Computed properties of Zr3Ti2Al3 (C2)

This crystal was derived from Ti5Al3 (Fmmm) by replacing 60% of the Ti by Zr in an ordered pattern.

How was it computed?
The geometry is from r2SCAN (VASP, 450 eV cutoff) under symmetry constraints. Values from PBEsol (VASP) and the machine-learned potential MACE-MPA-0 follow a separate relaxation.

Computing times, on virtual CPUs of a shared Intel Xeon server
Method | k-points | One run
r2SCAN (VASP) | 9×9×9 | not given
r2SCAN (GPAW) | 9×9×9 | 19 min on 8 CPUs
PBEsol (VASP) | 9×9×9 | not given
rMS-RPBEl (VASP) | 9×9×9 | not given
MACE-MPA-0 | n/a | under 1 s on 1 CPU
One run is the wall time to compute the 8-atom cell from scratch, at fixed geometry with those k-points, plus any analysis of its bands, orbitals and charges, which differs between methods.

The density of states is a broadened average over interpolated bands, and can be 20% or more from the value at the Fermi level itself.

What does the calculation predict?
Property | Method and value
Formation energy (eV/atom) | r2SCAN gives −0.327, PBEsol gives −0.312, MACE-MPA-0 gives −0.313
Volume per atom (Å³) | r2SCAN gives 18.75, PBEsol gives 18.26, MACE-MPA-0 gives 18.86
Bulk modulus (GPa) | MACE-MPA-0 gives 111
Density of states within 0.4 eV of E_F (states/eV per atom) | r2SCAN gives 0.97, PBEsol gives 1.02

It has no band gap in r2SCAN, and the states at the Fermi level are mainly Ti d and Zr d.

What is known of its stability?
At 0 K, MACE-MPA-0 finds no imaginary vibration in a supercell of 64 atoms.

Where are the atoms?
The crystal is monoclinic (C2). Its primitive cell in POSCAR format:
Zr3Ti2Al3
1.0
0.0035 4.0168 6.1177
3.0518 0.0024 6.1177
3.0553 4.0192 0
Al Ti Zr
3 2 3
Direct
0.5056 0.5056 0.4944
0.2419 0.2419 0.7581
0.7492 0.7492 0.2508
0.0033 0.0033 0.9967
0.1255 0.1255 0.3745
0.8794 0.8794 0.6206
0.371 0.371 0.129
0.6242 0.6242 0.8758